Relaxed structures: SnSSe

In SnSSe, one Se atom in 9 (site 1 of 3) was replaced by Sb or Te. All runs used one cell of 27 atoms, in which the atoms and the lattice relaxed.

Sb substituting for Se (site 1 of 3) in SnSSe (Cm), 1 in 9, spin-polarized, relaxed in PBE+D3(BJ) (GPAW):
27
Lattice="8.672 0 -0.164 -1.4593 -5.6536 -6.5306 -1.4593 5.6536 -6.5306" pbc="T T T"
Sn 3.282 -1.844 -10.989
Sn 3.282 1.844 -10.989
S 0.738 -1.899 -10.517
S 0.738 1.899 -10.517
S 3.511 0 -9.116
Sn 0.997 -3.74 -8.746
Sn 0.979 0 -8.729
Sn 0.997 3.74 -8.746
Se -1.674 -3.746 -8.488
Se -1.674 3.746 -8.488
Se -1.704 0 -8.428
S 1.156 -1.887 -6.923
S 1.156 1.887 -6.923
Sn -1.428 -1.891 -6.511
Sn -1.428 1.891 -6.511
Se 4.529 -1.827 -6.35
Se 4.529 1.827 -6.35
Se 7.505 -3.781 -4.755
Se 7.548 0 -4.752
Se 7.505 3.781 -4.755
Sn 4.839 0 -4.406
S 2.3 0 -3.982
S 5.017 -1.937 -2.622
S 5.017 1.937 -2.622
S 2.655 0 -0.399
Sb 5.727 0 -0.129
Sn 0.024 0 -0.021

Te substituting for Se (site 1 of 3) in SnSSe (Cm), 1 in 9, relaxed in PBE+D3(BJ) (GPAW):
27
Lattice="8.7906 0 -0.007 -1.5986 -5.655 -6.6013 -1.5986 5.655 -6.6013" pbc="T T T"
Te 2.718 0 -13.064
Sn 3.178 -1.902 -10.96
Sn 3.178 1.902 -10.96
S 0.628 -1.896 -10.576
S 0.628 1.896 -10.576
S 3.383 0 -9.162
Sn 0.827 -3.76 -8.793
Sn 0.837 0 -8.789
Sn 0.827 3.76 -8.793
Se -1.849 -3.749 -8.55
Se -1.849 3.749 -8.55
Se -1.851 0 -8.517
S 1.014 -1.887 -6.988
S 1.014 1.887 -6.988
Sn -1.569 -1.887 -6.595
Sn -1.569 1.887 -6.595
Se 4.51 -1.853 -6.277
Se 4.51 1.853 -6.277
Se 7.497 -3.785 -4.691
Se 7.522 0 -4.671
Se 7.497 3.785 -4.691
Sn 4.808 0 -4.355
S 2.262 0 -3.975
S 4.991 -1.9 -2.55
S 4.991 1.9 -2.55
S 2.58 0 -0.39
Sn 0.012 0 -0.037
